Trigonal Zr2FeNi3 from first principles

This crystal was modelled from Hf2FePt3 (R-3m; itself made from Zr2FeCo3 by substitution) by replacing Hf by Zr, then replacing Pt by Ni.

The geometry is from PBEsol (Quantum ESPRESSO, 45 Ry cutoff) under symmetry constraints. Values from the machine-learned potential PET-OMat-S follow a separate relaxation.

Computing times, on virtual CPUs of a shared server
Method | k-points | One run
PBEsol (Quantum ESPRESSO) | 9×9×9 | 4 min on 8 CPUs
PET-OMat-S | n/a | under 1 s on 1 CPU
One run is the wall time to compute the 6-atom cell from scratch, at fixed geometry with those k-points, plus any analysis of its bands, orbitals and charges, which differs between methods.

The density of states is a broadened average over interpolated bands, and can be 20% or more from the value at the Fermi level itself. The spins were started parallel, and another order may lie lower.

The crystal is trigonal (R-3m). Its primitive cell in fractional coordinates:
a, b, c = 4.868, 4.868, 4.868 Å; α, β, γ = 59.65°, 59.65°, 59.65°
Fe 0.5 0.5 0.5
Zr 0.1268 0.1268 0.1268
Zr 0.8732 0.8732 0.8732
Ni 0 0.5 0.5
Ni 0.5 0 0.5
Ni 0.5 0.5 0

Property | PBEsol | PET-OMat-S
Formation energy (eV/atom) | −0.367 | −0.363
Spin moment per atom (μB) | 0.17 | n/a
Volume per atom (Å³) | 13.48 | 14.09
Bulk modulus (GPa) | n/a | 127
Density of states at E_F (states/eV per atom) | 1.11 | n/a

It has no band gap in PBEsol, and the states at the Fermi level are mainly Ni d and Fe d. The force field EAM disagrees on the bulk modulus, giving 162 GPa.

At 0 K, PET-OMat-S finds no imaginary vibration in a supercell of 48 atoms.